Relaxed structures: In2Ga2AsSb3

In In2Ga2AsSb3, every As atom was replaced by N or P. Each began in the structure of In2Ga2AsSb3, and the atoms and the lattice relaxed within its symmetry.

In2Ga2AsSb3 (R3m), relaxed in PBE:
{"group": "R3m", "cell": {"a": 4.469, "c": 43.94}, "sites": [["As", "3a", 0, 0, 0.0622], ["Ga", "3a", 0, 0, 0.0054], ["Ga", "3a", 0, 0, 0.7444], ["In", "3a", 0, 0, 0.2539], ["In", "3a", 0, 0, 0.4973], ["Sb", "3a", 0, 0, 0.3188], ["Sb", "3a", 0, 0, 0.5621], ["Sb", "3a", 0, 0, 0.8058]]}

In2Ga2NSb3 (R3m), unstable to distortion according to a learned potential, relaxed in PBE:
{"group": "R3m", "cell": {"a": 4.304, "c": 42.832}, "sites": [["Ga", "3a", 0, 0, 0.2638], ["Ga", "3a", 0, 0, 0.9853], ["In", "3a", 0, 0, 0.5044], ["In", "3a", 0, 0, 0.742], ["N", "3a", 0, 0, 0.9403], ["Sb", "3a", 0, 0, 0.1998], ["Sb", "3a", 0, 0, 0.4382], ["Sb", "3a", 0, 0, 0.6763]]}

In2Ga2NSb3 (R3m), unstable to distortion according to a learned potential, relaxed in r2SCAN:
{"group": "R3m", "cell": {"a": 4.254, "c": 42.21}, "sites": [["Ga", "3a", 0, 0, 0.2634], ["Ga", "3a", 0, 0, 0.9855], ["In", "3a", 0, 0, 0.5045], ["In", "3a", 0, 0, 0.742], ["N", "3a", 0, 0, 0.9402], ["Sb", "3a", 0, 0, 0.2], ["Sb", "3a", 0, 0, 0.4383], ["Sb", "3a", 0, 0, 0.6762]]}

In2Ga2PSb3 (R3m), relaxed in PBE:
{"group": "R3m", "cell": {"a": 4.425, "c": 43.653}, "sites": [["Ga", "3a", 0, 0, 0.2575], ["Ga", "3a", 0, 0, 0.9927], ["In", "3a", 0, 0, 0.5031], ["In", "3a", 0, 0, 0.7451], ["P", "3a", 0, 0, 0.938], ["Sb", "3a", 0, 0, 0.1955], ["Sb", "3a", 0, 0, 0.438], ["Sb", "3a", 0, 0, 0.68]]}

In2Ga2PSb3 (R3m), relaxed in r2SCAN:
{"group": "R3m", "cell": {"a": 4.373, "c": 43.148}, "sites": [["Ga", "3a", 0, 0, 0.257], ["Ga", "3a", 0, 0, 0.993], ["In", "3a", 0, 0, 0.5031], ["In", "3a", 0, 0, 0.7453], ["P", "3a", 0, 0, 0.9382], ["Sb", "3a", 0, 0, 0.1954], ["Sb", "3a", 0, 0, 0.438], ["Sb", "3a", 0, 0, 0.6801]]}

In2Ga2PSb3 (R3m), held on the lattice of In2Ga2AsSb3, relaxed in PBE:
{"group": "R3m", "cell": {"a": 4.469, "c": 43.945}, "sites": [["Ga", "3a", 0, 0, 0.0072], ["Ga", "3a", 0, 0, 0.7427], ["In", "3a", 0, 0, 0.2547], ["In", "3a", 0, 0, 0.4968], ["P", "3a", 0, 0, 0.0618], ["Sb", "3a", 0, 0, 0.32], ["Sb", "3a", 0, 0, 0.5621], ["Sb", "3a", 0, 0, 0.8047]]}

In2Ga2PSb3 (R3m), held on the lattice of In2Ga2AsSb3, relaxed in r2SCAN:
{"group": "R3m", "cell": {"a": 4.41, "c": 43.433}, "sites": [["Ga", "3a", 0, 0, 0.2569], ["Ga", "3a", 0, 0, 0.993], ["In", "3a", 0, 0, 0.5031], ["In", "3a", 0, 0, 0.7455], ["P", "3a", 0, 0, 0.9383], ["Sb", "3a", 0, 0, 0.1952], ["Sb", "3a", 0, 0, 0.4379], ["Sb", "3a", 0, 0, 0.6801]]}
